Relaxed structures: Ge3SSeTe

In Ge3SSeTe, one Se atom in 4 was replaced by P or Sb. All runs used one cell of 24 atoms, in which the atoms and the lattice relaxed.

P substituting for Se in Ge3SSeTe (Cm), 1 in 4, relaxed in PBEsol (GPAW):
24
Lattice="0 -7.7646 0 7.0294 3.8823 0.1011 -0.2988 -3.8823 9.5837" pbc="T T T"
Te 2.504 -3.882 1.637
Te 2.473 0 1.594
Te 5.998 -1.952 1.692
Te 5.998 1.952 1.692
Ge 1.092 -5.886 3.418
Ge 1.092 -1.879 3.418
Ge 4.546 0 3.396
Ge 4.584 -3.882 3.507
S 0.167 -7.765 4.811
S 0.11 -3.882 4.831
S 3.606 -5.841 4.877
S 3.606 -1.923 4.877
Ge 2.095 -3.882 6.292
Ge 2.169 -7.765 6.356
Ge 5.55 -5.954 6.447
Ge 5.55 -1.81 6.447
Se 1.154 -9.703 7.85
P 4.597 -7.765 7.922
Se 1.154 -5.826 7.85
Se 4.673 -3.882 7.908
Ge -0.293 -7.765 9.443
Ge 3.264 -5.892 9.413
Ge 3.264 -1.872 9.413
Ge 6.573 0 9.421

Sb substituting for Se in Ge3SSeTe (Cm), 1 in 4, relaxed in PBEsol (GPAW):
24
Lattice="0 -7.8712 0 7.0354 3.9356 0.1119 -0.2846 -3.9356 9.6953" pbc="T T T"
Te 2.476 -3.936 1.654
Te 5.995 -1.956 1.713
Te 2.495 0 1.729
Te 5.995 1.956 1.713
Ge 1.054 -5.937 3.453
Ge 4.6 -3.936 3.53
Ge 1.054 -1.934 3.453
Ge 4.587 0 3.544
S 0.074 -7.871 4.808
S 0.156 -3.936 4.842
S 3.649 -5.855 4.904
S 3.649 -2.016 4.904
Ge 2.133 -7.871 6.447
Ge 5.623 -5.847 6.418
Ge 2.113 -3.936 6.366
Ge 5.623 -2.024 6.418
Se 1.157 -9.832 7.923
Se 1.157 -5.91 7.923
Sb 4.625 -7.871 8.015
Se 4.699 -3.936 7.977
Ge -0.279 -7.871 9.555
Ge 3.193 -5.93 9.581
Ge -0.265 -3.936 9.624
Ge 3.193 -1.941 9.581
